Relaxed structures: Ca3Pt2Au

In Ca3Pt2Au, every Pt atom was replaced by Ru, Pd or Ir. Each began in the structure of Ca3Pt2Au, and the atoms and the lattice relaxed within its symmetry.

Ca3Pt2Au (P4/mmm), relaxed in PBEsol:
{"group": "P4/mmm", "cell": {"a": 3.464, "c": 10.551}, "sites": [["Au", "1d", 0.5, 0.5, 0.5], ["Ca", "1a", 0, 0, 0], ["Ca", "2g", 0, 0, 0.32], ["Pt", "2h", 0.5, 0.5, 0.1623]]}

Ca3Pt2Au (P4/mmm), relaxed in HSE06:
{"group": "P4/mmm", "cell": {"a": 3.529, "c": 10.716}, "sites": [["Au", "1d", 0.5, 0.5, 0.5], ["Ca", "1a", 0, 0, 0], ["Ca", "2g", 0, 0, 0.3182], ["Pt", "2h", 0.5, 0.5, 0.1621]]}

Ca3Ru2Au (P4/mmm), spin-polarized, relaxed in HSE06 (doubtful):
{"group": "P4/mmm", "cell": {"a": 3.719, "c": 9.846}, "sites": [["Au", "1d", 0.5, 0.5, 0.5], ["Ca", "1a", 0, 0, 0], ["Ca", "2g", 0, 0, 0.3169], ["Ru", "2h", 0.5, 0.5, 0.1273]]}

Ca3Pd2Au (P4/mmm), relaxed in PBEsol:
{"group": "P4/mmm", "cell": {"a": 3.495, "c": 10.558}, "sites": [["Au", "1d", 0.5, 0.5, 0.5], ["Ca", "1a", 0, 0, 0], ["Ca", "2g", 0, 0, 0.325], ["Pd", "2h", 0.5, 0.5, 0.1629]]}

Ca3Pd2Au (P4/mmm), relaxed in HSE06:
{"group": "P4/mmm", "cell": {"a": 3.566, "c": 10.795}, "sites": [["Au", "1d", 0.5, 0.5, 0.5], ["Ca", "1a", 0, 0, 0], ["Ca", "2g", 0, 0, 0.3243], ["Pd", "2h", 0.5, 0.5, 0.163]]}

Ca3Ir2Au (P4/mmm), unstable to distortion according to a learned potential, relaxed in HSE06:
{"group": "P4/mmm", "cell": {"a": 3.317, "c": 11.365}, "sites": [["Au", "1d", 0.5, 0.5, 0.5], ["Ca", "1a", 0, 0, 0], ["Ca", "2g", 0, 0, 0.3149], ["Ir", "2h", 0.5, 0.5, 0.1628]]}
